Relaxed structures from a DFT study of interstitial Au in AlAs (F-43m)

They can include metastable forms and reference structures, such as a clean host or a free molecule. Learned potentials proposed many of the starting structures, and made any amorphous part.

A periodic cell (Al27As27Au, charge +3), relaxed in r2SCAN:
55
Lattice="-8.5181 0 8.5181 0 8.5181 8.5181 -8.5181 8.5181 0" pbc="T T T"
Al -2.715 2.707 0.027
Al -5.681 5.702 0.056
Al -0.029 2.712 2.714
Al -5.663 2.835 2.835
Al -8.498 5.66 2.841
Al -2.849 5.663 2.837
Al -5.687 8.487 2.847
As -4.264 4.244 4.249
As -7.107 7.066 4.267
As -9.943 9.896 4.252
Al -2.848 2.837 5.649
Al -5.701 0.077 5.676
Al -8.517 2.841 5.679
Al -5.688 5.657 5.675
Al -0.071 5.707 5.661
Al -11.224 5.771 5.658
Al -8.521 8.496 5.66
Al -2.866 8.491 5.669
Al -5.739 11.187 5.714
As -7.116 4.247 7.097
As -4.284 7.073 7.089
As -12.782 9.956 7.095
As -9.963 12.756 7.077
As -9.947 7.133 7.163
As -7.178 9.884 7.162
Al -5.697 2.84 8.498
Al -8.528 5.659 8.505
Al -2.864 5.664 8.483
Al -5.676 8.498 8.508
Al -11.388 8.575 8.546
Al -8.558 11.393 8.534
As -9.942 4.231 9.935
As -7.188 7.14 9.914
As -15.594 9.855 9.886
As -4.262 9.896 9.931
As -7.096 12.745 9.945
As -12.815 12.773 9.918
As -9.899 15.534 9.883
As -12.764 7.097 9.954
As -9.988 9.988 9.963
Al -5.708 5.763 11.208
Al -2.715 8.523 11.222
Al -8.569 8.573 11.362
Al -11.415 11.398 11.386
As -9.971 7.103 12.748
As -15.813 12.709 12.724
As -12.766 15.777 12.714
As -12.8 9.894 12.777
As -7.12 9.956 12.759
As -9.937 12.764 12.786
Au -13.601 13.551 13.615
As -9.9 9.854 15.577
As -15.577 15.559 15.562
As -12.762 12.67 15.817
Al -16.998 16.965 16.983

A periodic cell (Al27As27Au, charge +3, net moment 2 μB), relaxed in r2SCAN:
55
Lattice="-8.5181 0 8.5181 0 8.5181 8.5181 -8.5181 8.5181 0" pbc="T T T"
Al -2.703 2.711 0.024
Al -5.716 5.683 0.069
Al -0.025 2.718 2.701
Al -2.855 5.652 2.842
Al -5.693 8.482 2.844
As -9.932 9.918 4.245
As -4.27 4.234 4.251
As -7.106 7.073 4.263
Al -11.204 5.784 5.642
Al -5.72 0.068 5.693
Al -8.512 2.846 5.674
Al -2.856 2.83 5.657
Al -5.685 5.667 5.672
Al -0.087 5.684 5.688
Al -8.524 8.502 5.655
Al -2.859 8.489 5.674
Al -5.753 11.181 5.678
As -7.111 4.254 7.093
As -4.279 7.078 7.091
As -12.782 9.946 7.095
As -9.973 12.745 7.092
As -9.932 7.145 7.163
As -7.164 9.901 7.155
Al -5.692 2.846 8.495
Al -8.517 5.667 8.509
Al -2.861 5.665 8.49
Al -5.672 8.505 8.511
Al -8.577 11.371 8.547
Al -11.405 8.553 8.551
As -9.935 4.244 9.925
As -7.175 7.151 9.91
As -15.584 9.866 9.879
As -4.256 9.919 9.917
As -12.804 12.781 9.919
As -9.896 15.553 9.882
As -12.772 7.078 9.953
As -9.995 9.967 9.966
As -7.115 12.736 9.953
Al -5.714 5.749 11.208
Al -2.724 8.527 11.221
Al -8.576 8.556 11.371
Al -5.672 11.346 11.354
Al -11.414 11.39 11.385
Al -8.505 14.18 11.358
As -15.806 12.715 12.733
As -12.763 15.796 12.723
As -9.969 7.084 12.754
As -12.788 9.889 12.77
As -7.122 9.947 12.756
As -9.931 12.771 12.775
Au -13.578 13.558 13.614
As -9.891 9.864 15.571
As -15.585 15.553 15.565
As -12.757 12.691 15.821
Al -16.997 16.967 16.983

A periodic cell (Al27As27Au, charge +1), relaxed in r2SCAN:
55
Lattice="-8.5181 0 8.5181 0 8.5181 8.5181 -8.5181 8.5181 0" pbc="T T T"
Al -2.727 2.711 0.04
Al -5.666 5.679 0.062
Al -0.024 2.712 2.738
Al -11.253 8.508 2.744
Al -5.659 2.831 2.843
Al -2.84 5.661 2.846
Al -8.494 5.665 2.856
Al -5.675 8.494 2.857
As -9.931 9.912 4.249
As -4.257 4.255 4.262
As -7.097 7.095 4.276
Al -5.688 0.056 5.685
Al -8.508 2.845 5.684
Al -2.836 2.83 5.662
Al -5.678 5.67 5.685
Al -0.058 5.687 5.67
Al -8.51 8.516 5.68
Al -2.852 8.5 5.681
Al -5.732 11.224 5.736
Al -11.218 5.741 5.757
As -7.105 4.269 7.107
As -4.271 7.099 7.102
As -12.771 9.96 7.102
As -9.954 12.77 7.092
As -9.912 7.174 7.173
As -7.156 9.932 7.158
Al -5.681 2.845 8.508
Al -8.522 5.671 8.523
Al -2.851 5.668 8.499
Al -5.675 8.52 8.514
Al -11.378 8.567 8.565
Al -8.557 11.388 8.559
As -9.929 4.244 9.94
As -7.176 7.18 9.907
As -15.584 9.878 9.892
As -4.244 9.912 9.941
As -12.805 12.803 9.923
As -9.887 15.566 9.893
As -12.761 7.106 9.963
As -9.99 10.006 9.988
As -7.09 12.766 9.958
Al -5.759 5.748 11.216
Al -8.566 8.57 11.377
Al -11.412 11.415 11.411
As -15.802 12.763 12.676
As -12.751 15.777 12.727
As -9.961 7.111 12.766
As -12.796 9.92 12.798
As -7.105 9.962 12.772
As -9.922 12.8 12.804
Au -13.533 13.507 13.544
As -9.886 9.878 15.594
As -15.562 15.557 15.569
As -12.678 12.743 15.811
Al -16.98 16.963 16.988

A periodic cell (Al27As27Au, charge -1), relaxed in r2SCAN:
55
Lattice="-8.5181 0 8.5181 0 8.5181 8.5181 -8.5181 8.5181 0" pbc="T T T"
Al -2.834 2.83 0.026
Al -5.684 5.683 0.034
Al -2.831 0.022 2.834
Al -0.023 2.832 2.839
Al -8.48 5.684 2.833
Al -5.681 8.489 2.837
As -4.259 4.264 4.26
As -7.1 7.106 4.265
As -9.936 9.935 4.26
Al -5.681 0.023 5.685
Al -8.491 2.835 5.681
Al -11.352 5.674 5.682
Al -5.682 5.682 5.685
Al -0.03 5.682 5.688
Al -8.527 8.512 5.683
Al -2.833 8.49 5.686
Al -5.704 11.325 5.711
Al -11.357 11.353 5.679
As -7.104 4.266 7.107
As -9.941 7.099 7.098
As -4.264 7.108 7.104
As -12.775 9.935 7.102
As -7.126 9.915 7.124
As -9.938 12.775 7.098
Al -5.678 2.836 8.495
Al -8.52 5.681 8.52
Al -2.829 5.686 8.485
Al -17.031 8.519 8.519
Al -11.351 8.517 8.516
Al -5.684 8.512 8.528
Al -8.523 11.35 8.523
As -12.765 12.781 9.813
As -9.931 4.263 9.934
As -12.771 7.105 9.935
As -7.1 7.098 9.945
As -15.61 9.944 9.943
As -9.927 9.929 9.928
As -4.26 9.931 9.935
As -7.096 12.773 9.938
As -9.931 15.617 9.936
Al -11.352 5.681 11.355
Al -5.68 5.681 11.35
Al -8.516 8.518 11.356
Al -11.347 11.352 11.351
Al -5.677 11.351 11.358
As -9.933 7.105 12.775
As -12.778 9.821 12.782
As -7.099 9.934 12.778
Au -12.801 12.749 12.795
As -15.738 12.774 12.79
As -9.813 12.781 12.768
As -12.774 15.74 12.778
As -9.937 9.942 15.614
As -15.615 15.615 15.618
As -12.786 12.773 15.743

A periodic cell (Al27As27Au, net moment 1 μB), relaxed in r2SCAN:
55
Lattice="-8.5181 0 8.5181 0 8.5181 8.5181 -8.5181 8.5181 0" pbc="T T T"
Al -2.784 2.776 0.023
Al -5.675 5.678 0.03
Al -2.787 0.007 2.792
Al -5.669 2.836 2.842
Al -0.017 2.777 2.79
Al -8.484 5.681 2.844
Al -2.835 5.671 2.84
Al -5.682 8.488 2.847
As -4.258 4.264 4.262
As -7.103 7.106 4.278
As -9.935 9.929 4.255
Al -5.68 0.023 5.681
Al -8.492 2.839 5.686
Al -2.839 2.836 5.673
Al -11.245 5.74 5.744
Al -5.682 5.678 5.686
Al -0.026 5.68 5.678
Al -8.526 8.521 5.687
Al -2.844 8.491 5.687
Al -5.754 11.231 5.758
As -7.11 4.277 7.112
As -4.276 7.107 7.107
As -12.776 9.945 7.098
As -9.945 12.779 7.094
As -9.926 7.172 7.172
As -7.18 9.92 7.183
Al -5.684 2.838 8.493
Al -8.526 5.682 8.53
Al -2.84 5.682 8.489
Al -5.684 8.521 8.53
Al -11.369 8.58 8.581
Al -8.581 11.376 8.583
As -9.931 4.25 9.936
As -12.772 7.1 9.948
As -7.17 7.172 9.931
As -15.597 9.912 9.916
As -4.251 9.928 9.939
As -12.812 12.817 9.856
As -7.091 12.777 9.947
As -9.91 15.595 9.915
As -10.035 10.043 10.036
Al -5.74 5.739 11.248
Al -8.58 8.581 11.372
Al -11.497 11.499 11.498
As -15.749 12.754 12.745
As -9.946 7.102 12.777
As -12.817 9.865 12.82
As -7.097 9.946 12.778
As -9.856 12.818 12.814
As -12.755 15.742 12.753
Au -13.124 13.092 13.131
As -9.911 9.912 15.601
As -15.589 15.587 15.593
As -12.742 12.75 15.754
Al -17.006 17.002 17.012

A periodic cell (Al27As27Au, charge +2, net moment 1 μB), relaxed in r2SCAN:
55
Lattice="-8.5181 0 8.5181 0 8.5181 8.5181 -8.5181 8.5181 0" pbc="T T T"
Al -2.719 2.701 0.03
Al -5.679 5.686 0.056
Al -0.032 2.707 2.718
Al -2.849 5.658 2.836
Al -5.686 8.485 2.847
As -4.265 4.245 4.247
As -9.941 9.9 4.246
As -7.107 7.074 4.266
Al -2.848 2.83 5.649
Al -5.699 0.066 5.673
Al -5.688 5.656 5.673
Al -0.073 5.692 5.663
Al -11.228 5.756 5.686
Al -8.521 8.497 5.664
Al -2.866 8.489 5.67
Al -5.743 11.201 5.718
As -7.116 4.252 7.095
As -4.284 7.08 7.089
As -12.78 9.954 7.092
As -9.966 12.757 7.081
As -9.937 7.143 7.16
As -7.172 9.898 7.155
Al -5.694 2.838 8.497
Al -8.529 5.657 8.508
Al -2.865 5.66 8.486
Al -5.681 8.5 8.507
Al -11.389 8.564 8.547
Al -8.562 11.383 8.539
As -9.94 4.233 9.933
As -7.185 7.15 9.907
As -15.592 9.863 9.884
As -4.258 9.9 9.929
As -12.814 12.78 9.918
As -7.1 12.75 9.946
As -9.898 15.545 9.881
As -12.767 7.097 9.954
As -9.992 9.988 9.966
Al -5.732 5.747 11.211
Al -2.726 8.515 11.233
Al -8.571 8.564 11.362
Al -5.666 11.346 11.351
Al -11.418 11.395 11.39
Al -8.502 14.176 11.361
As -15.811 12.725 12.702
As -12.765 15.776 12.709
As -9.97 7.103 12.752
As -12.805 9.903 12.784
As -7.119 9.956 12.757
As -9.937 12.774 12.786
Au -13.591 13.55 13.606
Al -8.518 11.355 14.193
As -9.897 9.86 15.578
As -15.574 15.556 15.56
As -12.732 12.69 15.814
Al -16.993 16.961 16.981

A periodic cell (Al27As27Au, charge +1), relaxed in r2SCAN with forces of up to 0.17 eV/Å left:
55
Lattice="-8.5181 0 8.5181 0 8.5181 8.5181 -8.5181 8.5181 0" pbc="T T T"
Al -8.511 8.521 0.008
Al -2.87 2.88 0.051
Al -2.877 0.053 2.867
Al -5.726 2.893 2.903
Al -2.821 5.658 2.876
Al -8.497 11.35 2.864
As -4.255 4.277 4.305
As -7.074 7.203 4.274
As -9.941 9.961 4.274
Au -8.035 4.966 5.205
Al -2.825 8.509 5.704
Al -8.523 8.577 5.712
Al -5.676 11.348 5.685
Al -11.35 11.363 5.705
Al -8.518 14.183 5.703
Al -5.554 5.744 5.769
As -9.887 7.038 7.072
As -12.73 9.874 7.096
As -7.088 9.962 7.13
As -9.944 12.783 7.13
As -4.22 7.172 7.186
As -6.911 4.308 7.346
Al -11.311 8.44 8.494
Al -8.522 11.361 8.536
Al -11.354 14.19 8.549
Al -5.69 14.184 8.52
Al -8.489 5.689 8.607
Al -5.684 8.564 8.579
Al -14.098 11.215 8.576
As -12.737 7.049 9.924
As -9.913 9.87 9.916
As -9.991 15.698 9.928
As -9.921 4.252 9.973
As -7.073 7.114 9.987
As -15.604 9.902 9.969
As -4.298 10.011 9.996
As -12.774 12.756 9.954
As -7.122 12.801 9.95
Al -14.12 8.489 11.306
Al -11.405 11.205 11.274
Al -8.574 14.265 11.261
Al -8.516 8.483 11.391
Al -14.192 14.178 11.383
As -10.18 12.828 12.601
As -9.936 7.089 12.811
As -12.781 9.895 12.794
As -7.111 9.909 12.8
As -15.611 12.773 12.799
As -12.806 15.645 12.778
Al -8.587 11.185 14.219
Al -11.428 14.216 14.194
Al -14.214 17.017 14.218
As -12.789 12.774 15.623
As -15.629 15.614 15.637
As -9.987 9.937 15.686

A periodic cell (Al27As27Au, charge +1), relaxed in r2SCAN with forces of up to 0.20 eV/Å left:
55
Lattice="-8.5181 0 8.5181 0 8.5181 8.5181 -8.5181 8.5181 0" pbc="T T T"
Al -2.73 2.669 0.119
Al -0.092 2.686 2.758
Al -5.673 2.858 2.839
Al -2.843 5.683 2.843
Al -8.504 5.675 2.857
Al -5.67 8.515 2.861
As -4.256 4.272 4.256
As -7.093 7.104 4.267
As -9.966 9.893 4.28
Al -5.687 0.093 5.674
Al -8.524 2.856 5.687
Al -2.838 2.858 5.673
Al -11.3 5.696 5.729
Al -5.679 5.679 5.681
Al -8.499 8.515 5.691
Al -2.858 8.517 5.673
Al -5.669 11.299 5.683
As -7.106 4.271 7.101
As -9.923 7.144 7.13
As -4.266 7.106 7.093
As -12.77 9.98 7.107
As -7.103 9.957 7.104
As -9.935 12.8 7.083
Al -5.692 2.855 8.518
Al -8.52 5.681 8.514
Al -2.852 5.678 8.504
Al -5.686 8.519 8.501
Al -11.347 8.57 8.528
Al -8.511 11.399 8.508
Al -14.145 5.702 8.584
Al -8.543 17.011 8.555
As -9.932 4.257 9.948
As -7.138 7.149 9.912
As -15.601 9.897 9.918
As -9.94 10.007 9.931
As -12.793 12.795 9.933
As -7.086 12.797 9.935
As -9.942 15.584 9.948
As -12.743 7.148 9.957
As -4.274 9.889 9.977
Al -5.731 5.705 11.283
Al -8.536 8.572 11.338
Al -11.366 11.397 11.358
Al -11.343 17.001 11.354
As -15.805 12.78 12.578
As -9.961 7.152 12.739
As -12.768 9.956 12.77
As -7.117 9.984 12.761
As -9.944 12.793 12.789
As -12.803 15.642 12.786
Al -8.585 5.712 14.146
Au -14.219 13.795 14.266
As -9.907 9.891 15.607
As -15.619 15.671 15.612
As -12.557 12.754 15.834

A periodic cell (Al27As27Au, net moment 1 μB), relaxed in r2SCAN:
55
Lattice="-8.5181 0 8.5181 0 8.5181 8.5181 -8.5181 8.5181 0" pbc="T T T"
Al -0.036 2.82 2.835
Al -2.842 5.629 2.836
Al -5.741 8.442 2.877
As -4.276 4.236 4.245
As -9.951 9.908 4.24
As -7.138 7.05 4.28
Al -2.839 2.82 5.637
Al -5.681 5.649 5.67
Al -8.539 8.498 5.671
Al -2.832 8.472 5.687
Al -5.702 11.343 5.689
Al -8.526 14.163 5.662
As -12.792 9.919 6.993
As -7.129 4.257 7.073
As -9.938 7.066 7.079
As -4.271 7.072 7.084
As -7.108 9.908 7.083
As -9.946 12.749 7.079
Al -5.722 2.847 8.466
Al -8.534 5.656 8.515
Al -2.833 5.672 8.488
Al -11.344 8.473 8.481
Al -5.689 8.491 8.505
Al -0.03 8.474 8.488
Al -8.501 11.341 8.491
Al -2.853 11.332 8.503
Al -5.703 14.148 8.493
As -9.95 4.234 9.92
As -12.795 6.99 9.929
As -7.109 7.072 9.922
As -15.719 9.911 9.921
As -9.857 9.924 9.932
As -4.272 9.915 9.923
As -12.782 12.845 9.923
As -7.113 12.758 9.929
As -9.948 15.592 9.923
Au -12.809 9.921 9.97
Al -2.853 8.49 11.339
Al -5.692 11.333 11.342
Al -8.53 14.175 11.338
Al -5.699 5.672 11.354
Al -8.505 8.479 11.356
Al -11.318 11.378 11.393
As -9.945 7.069 12.76
As -7.111 9.92 12.765
As -15.627 12.749 12.76
As -9.923 12.782 12.794
As -12.787 15.592 12.763
As -12.782 9.913 12.86
Al -5.7 8.48 14.161
Al -8.526 11.322 14.189
Al -11.375 14.18 14.189
As -9.947 9.917 15.603
As -12.785 12.757 15.6
As -15.628 15.588 15.598

A periodic cell (Al27As27Au, net moment 1 μB), relaxed in r2SCAN with forces of up to 0.16 eV/Å left:
55
Lattice="-8.5181 0 8.5181 0 8.5181 8.5181 -8.5181 8.5181 0" pbc="T T T"
Al -2.831 2.809 0.041
Al -5.704 5.671 0.066
Al -5.698 2.848 2.877
Al -8.535 5.704 2.899
Al -2.82 5.66 2.864
As -4.246 4.246 4.278
As -6.994 7.104 4.287
As -9.921 10.013 4.254
Au -10.125 7.099 4.4
Al -8.495 2.798 5.724
Al -5.643 5.658 5.707
Al -14.199 8.51 5.718
Al -8.474 8.522 5.708
Al -2.828 8.504 5.71
Al -5.694 11.323 5.699
Al -11.345 11.359 5.699
Al -8.505 14.179 5.7
As -7.07 4.237 7.118
As -4.254 7.093 7.126
As -12.744 9.915 7.114
As -7.104 9.938 7.141
As -9.925 12.763 7.118
As -9.925 7.058 7.215
Al -17.009 8.512 8.514
Al -5.69 8.492 8.533
Al -14.164 11.331 8.531
Al -11.351 14.175 8.516
Al -8.482 5.631 8.557
Al -11.344 8.505 8.564
Al -8.519 11.358 8.559
As -15.584 9.918 9.949
As -4.309 9.953 9.945
As -9.938 15.626 9.868
As -9.928 4.238 9.954
As -12.755 7.08 9.962
As -7.09 7.079 9.962
As -9.921 9.923 9.97
As -12.749 12.754 9.955
As -7.129 12.787 9.994
Al -2.875 8.553 11.305
Al -16.999 11.357 11.349
Al -14.145 8.51 11.373
Al -8.505 8.499 11.388
Al -11.351 11.318 11.384
Al -14.206 14.145 11.352
As -9.927 7.086 12.806
As -12.766 9.928 12.814
As -7.087 9.922 12.808
As -9.946 12.68 12.838
As -15.607 12.756 12.797
As -12.873 15.586 12.791
Al -11.44 14.067 14.328
As -9.933 9.929 15.65
As -15.602 15.598 15.639
As -12.849 12.707 15.715

A periodic cell (Al27As27Au, charge -1), relaxed in r2SCAN:
55
Lattice="-8.5181 0 8.5181 0 8.5181 8.5181 -8.5181 8.5181 0" pbc="T T T"
Al -0.032 2.807 2.825
Al -2.873 5.658 2.8
As -7.089 7.097 4.098
As -4.256 4.201 4.187
As -9.952 9.896 4.241
Al -2.849 2.809 5.639
Al -5.644 5.635 5.593
Al -0.033 5.668 5.636
Al -8.511 8.499 5.671
Au -7.159 6.926 7.04
As -4.16 7.093 7.029
As -7.119 4.128 7.067
As -10.085 7.091 7.098
As -12.802 9.936 7.06
As -7.126 10.062 7.06
As -9.97 12.767 7.056
Al -5.756 8.466 8.43
Al -5.691 2.807 8.496
Al -2.841 5.675 8.474
Al -11.419 8.522 8.499
Al -2.897 11.327 8.484
Al -8.549 11.382 8.485
Al -5.71 14.188 8.479
Al -8.596 5.623 8.551
As -10.006 4.197 9.937
As -12.805 7.088 9.899
As -15.647 9.939 9.904
As -9.968 9.944 9.905
As -4.317 9.89 9.87
As -12.807 12.79 9.897
As -7.126 12.774 9.905
As -9.968 15.619 9.903
As -7.156 7.088 10.027
Al -5.712 5.672 11.347
Al -14.203 8.526 11.284
Al -2.875 8.511 11.316
Al -5.704 11.328 11.292
Al -11.382 11.369 11.322
Al -8.539 14.199 11.3
Al -8.56 8.524 11.355
As -9.97 7.087 12.731
As -12.797 9.946 12.737
As -7.125 9.944 12.736
As -15.65 12.766 12.735
As -9.958 12.793 12.747
As -12.804 15.616 12.741
Al -11.345 8.524 14.142
Al -5.709 8.518 14.157
Al -8.553 11.333 14.151
Al -14.219 11.383 14.157
Al -11.405 14.197 14.168
As -9.969 9.945 15.58
As -12.802 12.774 15.58
As -15.65 15.614 15.576
Al -8.55 8.519 16.998

A periodic cell (Al27As27Au, charge -1), relaxed in r2SCAN:
55
Lattice="-8.5181 0 8.5181 0 8.5181 8.5181 -8.5181 8.5181 0" pbc="T T T"
Al -5.648 5.639 0.034
Au -1.17 1.513 1.24
Al -2.699 0.125 2.746
Al -5.717 2.827 2.892
Al -2.858 5.678 2.909
Al -5.652 8.466 2.904
Al -8.504 11.356 2.944
As -4.274 4.237 4.322
As -7.11 7.077 4.311
As -9.929 9.953 4.431
Al -8.512 2.821 5.692
Al -11.359 5.697 5.682
Al -5.695 5.65 5.742
Al -14.133 8.491 5.661
Al -2.854 8.464 5.703
Al -5.662 11.34 5.721
Al -8.499 14.161 5.702
Al -8.518 8.505 5.752
Al -11.362 11.346 5.767
As -9.938 7.081 7.139
As -12.772 9.914 7.145
As -7.083 9.932 7.133
As -9.919 12.767 7.137
As -7.114 4.228 7.161
As -4.266 7.073 7.159
Al -8.433 16.893 8.477
Al -8.524 5.686 8.57
Al -11.355 8.491 8.566
Al -5.705 8.502 8.568
Al -14.162 11.338 8.558
Al -8.509 11.339 8.559
Al -2.878 11.34 8.562
Al -11.35 14.144 8.558
As -9.901 15.485 9.946
As -9.947 4.369 10.004
As -12.776 7.067 9.984
As -7.094 7.079 9.983
As -15.472 9.892 9.978
As -9.932 9.919 9.983
As -4.383 9.948 9.977
As -12.77 12.76 9.984
As -7.087 12.767 9.969
Al -8.517 8.489 11.406
Al -11.358 11.333 11.406
Al -8.51 14.148 11.397
Al -14.148 14.219 11.405
As -12.688 15.674 12.736
As -9.934 7.066 12.828
As -12.777 9.908 12.829
As -7.098 9.916 12.819
As -15.566 12.785 12.809
As -9.937 12.763 12.816
As -9.927 9.891 15.518
As -12.749 12.775 15.632
As -15.521 15.55 15.575

A periodic cell (Al27As27Au, charge +2, net moment 1 μB), relaxed in r2SCAN with forces of up to 0.19 eV/Å left:
55
Lattice="-8.5181 0 8.5181 0 8.5181 8.5181 -8.5181 8.5181 0" pbc="T T T"
Al -5.679 5.664 0.034
Al -0.047 2.805 2.818
Al -2.843 5.679 2.846
Al -5.669 8.502 2.85
Al -5.698 2.936 2.991
Al -8.378 5.614 3.012
Al -11.461 8.545 3.004
As -4.213 4.286 4.34
As -7.043 7.117 4.346
As -9.949 9.925 4.296
Al -8.406 2.935 5.693
Al -0.037 5.638 5.659
Al -11.353 5.676 5.698
Al -14.195 8.507 5.715
Al -8.54 8.505 5.716
Al -11.358 11.325 5.734
Al -5.728 11.341 5.651
Al -5.628 5.702 5.757
As -9.953 7.083 7.117
As -12.778 9.902 7.132
As -7.13 9.943 7.097
As -9.921 12.735 7.115
As -7.046 4.286 7.171
As -4.21 7.127 7.171
Al -11.418 2.958 8.474
Al -8.534 5.683 8.54
Al -16.905 8.512 8.463
Al -5.759 8.508 8.513
Al -11.37 14.099 8.528
Al -11.355 8.497 8.55
Al -14.178 11.324 8.551
Al -8.523 11.334 8.56
Au -2.286 8.948 9.124
As -9.964 4.252 9.933
As -4.441 10.024 9.939
As -12.786 7.08 9.951
As -7.124 7.091 9.96
As -15.61 9.915 9.957
As -9.941 9.922 9.964
As -12.787 12.739 9.979
As -7.087 12.753 9.974
As -9.862 15.357 10.011
Al -5.725 5.641 11.345
Al -8.522 8.521 11.379
Al -11.345 11.338 11.38
As -15.669 12.742 12.749
As -9.939 7.086 12.774
As -12.798 9.939 12.773
As -7.088 9.921 12.82
As -9.933 12.756 12.818
As -12.83 15.548 12.798
Al -11.382 8.504 14.143
As -9.943 9.996 15.477
As -12.846 12.792 15.564
As -15.616 15.535 15.592

A periodic cell (Al27As27Au, charge +1), relaxed in r2SCAN with forces of up to 0.13 eV/Å left:
55
Lattice="-8.5181 0 8.5181 0 8.5181 8.5181 -8.5181 8.5181 0" pbc="T T T"
Al -2.864 2.874 0.019
Al -5.7 5.703 0.032
Al -0.036 0.073 0.058
Al -0.069 2.924 2.898
Al -8.543 5.69 2.868
Al -11.38 8.512 2.876
Al -5.738 8.604 2.868
As -4.522 4.359 4.067
As -7.153 7.16 4.255
As -9.967 9.94 4.28
Au -2.361 4.997 5.165
Al -5.698 0.016 5.702
Al -8.543 2.857 5.686
Al -11.383 5.696 5.707
Al -5.768 5.735 5.666
Al -8.556 8.53 5.699
Al -5.693 11.396 5.71
Al -11.376 11.217 5.772
As -7.131 4.289 7.095
As -9.976 7.131 7.118
As -4.236 7.073 7.076
As -7.073 9.907 7.096
As -12.858 9.97 7.159
As -9.805 12.803 7.344
Al -8.552 5.697 8.511
Al -5.658 8.476 8.498
Al -11.378 8.564 8.52
Al -5.738 2.908 8.565
Al -8.416 11.248 8.6
Al -11.362 14.229 8.603
As -9.984 4.318 9.946
As -7.085 7.077 9.92
As -12.86 7.223 9.913
As -4.25 9.899 9.916
As -9.95 9.939 9.967
As -15.683 10.035 9.993
As -12.793 12.796 9.974
As -7.104 12.791 9.973
As -9.941 15.656 9.982
Al -11.448 5.788 11.239
Al -8.462 8.525 11.3
Al -5.733 11.229 11.288
Al -11.364 11.381 11.383
Al -14.206 14.208 11.393
As -9.94 7.239 12.772
As -7.127 9.927 12.796
As -12.807 9.995 12.796
As -15.635 12.823 12.824
As -9.96 12.801 12.803
As -12.804 15.635 12.814
Al -11.388 8.601 14.222
Al -16.949 14.274 14.287
As -9.958 9.987 15.644
As -12.804 12.815 15.652
As -15.616 15.707 15.703

A periodic cell (Al27As27Au, net moment 1 μB), relaxed in r2SCAN:
55
Lattice="-8.5181 0 8.5181 0 8.5181 8.5181 -8.5181 8.5181 0" pbc="T T T"
Al -2.828 5.649 2.829
Al -5.663 8.484 2.829
Al -8.552 11.279 2.813
As -4.248 4.234 4.247
As -7.087 7.067 4.242
As -9.986 9.852 4.199
Al -8.544 8.467 5.63
Al -11.365 11.288 5.633
Al -8.488 2.813 5.686
Al -5.675 5.641 5.651
Al -5.672 11.312 5.664
Al -8.52 14.158 5.669
As -4.242 7.088 6.989
As -7.147 9.92 7.038
As -9.919 12.692 7.038
As -7.072 4.239 7.105
As -9.932 7.067 7.087
As -12.761 9.902 7.095
Al -8.528 5.637 8.502
Al -11.345 8.481 8.515
Al -5.726 8.567 8.453
Al -14.189 11.302 8.505
Al -8.515 11.321 8.51
Al -11.272 14.11 8.454
Al -5.667 14.153 8.504
Au -4.422 6.892 9.791
As -9.932 4.227 9.927
As -12.77 7.062 9.926
As -7.195 7.083 9.941
As -15.603 9.902 9.93
As -9.925 9.908 9.931
As -4.272 9.995 9.907
As -7.091 12.738 9.918
As -9.841 15.562 9.908
As -12.754 12.646 9.951
Al -2.893 8.419 11.286
Al -8.528 8.515 11.384
Al -11.313 11.301 11.382
Al -5.677 11.35 11.357
Al -14.26 14.092 11.444
Al -8.482 14.147 11.353
As -9.928 7.068 12.771
As -12.766 9.909 12.77
As -7.075 9.914 12.784
As -15.677 12.68 12.791
As -9.912 12.747 12.783
As -12.793 15.558 12.857
Al -11.317 8.514 14.167
Al -11.343 14.145 14.211
Al -14.195 17.001 14.222
As -9.91 9.915 15.615
As -12.778 12.731 15.597
As -15.61 15.567 15.605
Al -11.341 11.344 17.015
Al -16.995 17 17.019

A periodic cell (Al27As27Au, charge -1), relaxed in r2SCAN:
55
Lattice="-8.5181 0 8.5181 0 8.5181 8.5181 -8.5181 8.5181 0" pbc="T T T"
Al -5.686 5.629 0.058
Al -5.634 2.781 2.924
Al -8.496 5.622 2.873
Al -2.842 5.689 2.87
Al -5.687 8.489 2.873
Au -4.225 1.231 4.285
As -4.264 4.371 4.299
As -7.112 7.073 4.29
As -9.821 9.917 4.256
Al -2.881 2.8 5.678
Al -11.355 5.636 5.72
Al -5.693 5.688 5.72
Al -8.507 8.497 5.705
Al -2.843 8.489 5.717
Al -5.688 11.336 5.715
Al -8.537 14.154 5.716
As -7.115 4.251 7.136
As -9.956 7.098 7.127
As -4.26 7.07 7.137
As -7.109 9.918 7.133
As -9.954 12.722 7.111
As -12.817 9.926 7.253
Al -5.68 8.494 8.526
Al -2.831 11.344 8.518
Al -11.357 14.145 8.527
Al -8.514 16.997 8.546
Al -8.529 5.677 8.552
Al -11.377 8.504 8.572
Al -8.521 11.332 8.557
Al -14.223 11.351 8.588
As -4.233 9.907 9.845
As -9.894 15.531 9.928
As -9.943 4.25 9.966
As -12.788 7.075 9.966
As -7.105 7.099 9.976
As -15.624 9.911 9.969
As -9.945 9.921 9.97
As -7.073 12.709 10
As -12.781 12.763 9.969
Al -11.295 16.959 11.315
Al -8.551 8.501 11.403
Al -17.005 11.349 11.371
Al -11.364 11.338 11.391
Al -14.218 14.152 11.374
As -9.94 7.072 12.817
As -12.783 9.916 12.813
As -7.226 9.916 12.844
As -15.622 12.762 12.811
As -9.944 12.761 12.811
As -12.783 15.471 12.801
Al -8.561 11.344 14.247
Al -14.248 16.984 14.275
As -12.784 12.762 15.65
As -9.941 9.91 15.656
As -15.643 15.546 15.678
